Crystal record: La2Zn2PSbO2 (P4mm)

La2Zn2PSbO2 was derived from La2Cd2PSbO2 (P4mm) by replacing Cd by Zn.

r2SCAN: meta-GGA DFT (our DFT code), gave the structure
G0W0@HSE06: many-body GW (VASP), at the r2SCAN geometry
PBEsol: plane-wave DFT (our DFT code), relaxed for itself
HISS+SOC: hybrid DFT (our DFT code), relaxed for itself

Computing times, on virtual CPUs of a shared AMD EPYC server
Method | k-points | One run
r2SCAN (our DFT code) | 6×6×3 | 34 s on 1 CPU
PBEsol (our DFT code) | 6×6×3 | 23 s on 1 CPU
r2SCAN+rVV10 (our DFT code) | 6×6×3 | 18 s on 1 CPU
HSE06 (our DFT code) | 4×4×2 | 75 s on 1 CPU
HISS+SOC (our DFT code) | 4×4×2 | 3.6 min on 2 CPUs
G0W0@HSE06 (VASP) | 3×3×1 | not given
One run is the wall time to compute the 8-atom cell from scratch, at fixed geometry with those k-points, plus any analysis of its bands, orbitals and charges, which differs between methods. Semilocal runs correct the energies, forces and stresses of HSE06 (our DFT code) and HISS+SOC (our DFT code) for a coarse k-mesh, and a single run's time leaves them out.

The G0W0@HSE06 gap is rough, as its basis and k-mesh aren't fully converged. The formation energy's elemental references include orthorhombic P. HISS is a doubly range-separated hybrid on PBE, with exact exchange only at middle range.

Tetragonal, P4mm (No. 99), with a = 4.125 Å, c = 9.295 Å
O 2c (0, 1/2, 0.122)
P 1b (1/2, 1/2, 0.804)
Zn 2c (0, 1/2, 0.651)
Sb 1a (0, 0, 0.464)
La 1a (0, 0, 0.992), 1b (1/2, 1/2, 0.251)

La has 4 O at 2.38 to 2.39 Å.

Property | Method and value
Band gap (eV) | r2SCAN gives 0.37, G0W0@HSE06 gives 1.14, PBEsol gives 0.00, HISS+SOC gives 0.87
Formation energy (eV/atom) | r2SCAN gives −1.999, PBEsol gives −1.830
Volume per atom (Å³) | r2SCAN gives 19.77, PBEsol gives 19.01, HISS+SOC gives 19.75
Bulk modulus (GPa) | PBEsol gives 73
Harmonic-mean electron mass (m_e) | r2SCAN gives 0.207, HISS+SOC gives 0.214
Harmonic-mean hole mass (m_e) | r2SCAN gives 0.31, HISS+SOC gives 0.29
Shear modulus (GPa) | PBEsol gives 35
Debye temperature from elasticity (K) | PBEsol gives 288
Highest TO phonon at Γ (cm⁻¹) | PBEsol gives 417

In r2SCAN the valence edge is mainly Sb p and P p; the conduction edge is mainly Zn s. QSGW in the program VASP has no result, as its cycles of GW didn't settle.

At 0 K, PBEsol finds no imaginary vibration at the zone centre.